Relaxed structures: Al3AsSb2

One point defect at a time was put into Al3AsSb2: Al-on-As antisite; Sb-on-Al antisite (next to 1 As and 3 Sb); Sb vacancy. The perfect cell has 30 atoms. Its lattice was held, and the atoms relaxed.

Al3AsSb2 (Cm), relaxed in PBEsol (VASP):
{"group": "Cm", "cell": {"a": 7.348, "b": 12.738, "c": 4.25, "beta": 125.34}, "sites": [["Al", "2a", 0.0234, 0.5, 0.0236], ["Al", "4b", 0.4881, 0.3429, 0.9881], ["As", "2a", 0.2471, 0.5, 0.7472], ["Sb", "4b", 0.2517, 0.1654, 0.7516]]}

A neutral Al-on-As antisite in Al3AsSb2 (Cm), 30-atom cell, relaxed in PBEsol (VASP):
30
Lattice="6.375 6.369 2.9972 6.375 -6.369 2.9972 8.5 0 -5.9943" pbc="T T T"
Sb 10.661 -2.113 -4.459
Sb 10.661 2.113 -4.459
Al 10.62 0 -2.851
Al 14.815 0 -2.87
Al 6.433 0 -2.834
Sb 12.739 -4.262 -1.451
As 4.34 0 -1.497
As 8.526 0 -1.495
As 12.724 0 -1.524
As 16.903 0 -1.533
Sb 12.739 4.262 -1.451
Al 4.26 -2.019 -0.086
Al 8.487 -2.038 -0.108
Al 12.731 -1.976 -0.057
Al 17.021 -1.985 -0.077
Al 4.26 2.019 -0.086
Al 8.487 2.038 -0.108
Al 12.731 1.976 -0.057
Al 17.021 1.985 -0.077
Sb 6.378 -2.14 1.506
Sb 10.583 -2.106 1.485
Sb 14.884 -2.079 1.479
Sb 6.378 2.14 1.506
Sb 10.583 2.106 1.485
Sb 14.884 2.079 1.479
Al 6.392 -4.382 3.003
Al 6.392 4.382 3.003
Al 10.508 0 3.136
Al 14.998 0 3.164
Al 12.735 0 4.335

A neutral Sb-on-Al antisite (next to 1 As and 3 Sb) in Al3AsSb2 (Cm), 30-atom cell, relaxed in PBEsol (VASP):
30
Lattice="6.375 6.369 2.9972 6.375 -6.369 2.9972 8.5 0 -5.9943" pbc="T T T"
Sb 10.637 -2.106 -4.459
Sb 10.585 2.129 -4.493
Al 10.572 0.035 -2.89
Al 14.898 0.035 -2.917
Al 6.369 -0.04 -2.8
As 12.741 0.287 -1.733
Sb 12.75 -4.491 -1.592
As 4.243 -0.004 -1.493
As 8.499 -0.033 -1.495
As 16.98 0.015 -1.534
Sb 12.763 4.301 -1.489
Al 4.224 -2.022 -0.085
Al 8.474 -2.032 -0.062
Sb 12.748 -1.969 -0.124
Al 17.039 -1.978 -0.098
Al 16.958 1.992 -0.079
Al 12.745 2.066 -0.086
Al 4.251 1.939 0.007
Al 8.528 1.943 -0.042
Sb 6.342 -2.091 1.487
Sb 6.412 2.15 1.503
Sb 10.644 2.072 1.524
Sb 14.858 2.089 1.513
Sb 15.054 -2.154 1.626
Sb 10.467 -2.16 1.665
Al 6.39 -4.356 2.873
Al 6.4 4.387 2.954
Al 10.637 0.005 3.188
Al 14.888 0.001 3.153
As 12.779 -0.011 4.478

A neutral Sb vacancy in Al3AsSb2 (Cm), 30-atom cell, relaxed in PBEsol (VASP):
29
Lattice="6.375 6.369 2.9972 6.375 -6.369 2.9972 8.5 0 -5.9943" pbc="T T T"
Sb 10.713 -2.11 -4.485
Sb 10.584 2.148 -4.524
Al 14.848 -0.074 -2.861
Al 10.669 0.037 -2.869
Al 6.411 -0.005 -2.837
As 16.997 -0.046 -1.567
As 4.25 0.022 -1.523
As 8.578 -0.019 -1.49
As 12.737 -0.021 -1.46
Sb 12.659 4.274 -1.499
Sb 12.73 -4.209 -1.434
Al 4.408 -2.012 -0.056
Al 8.487 2.033 -0.107
Al 17.039 1.953 -0.093
Al 9.196 -1.969 0.024
Al 12.105 -1.972 0.025
Al 16.81 -1.989 -0.044
Al 4.241 2.021 -0.047
Al 12.78 2.03 -0.048
Sb 6.709 -2.092 1.394
Sb 14.533 -2.086 1.452
Sb 10.622 2.045 1.506
Sb 6.362 2.114 1.52
Sb 14.954 2.152 1.546
Al 6.326 -4.296 2.882
Al 10.607 -0.191 3.032
Al 6.37 4.38 2.958
Al 14.836 -0.007 3.126
As 12.689 -0.006 4.473
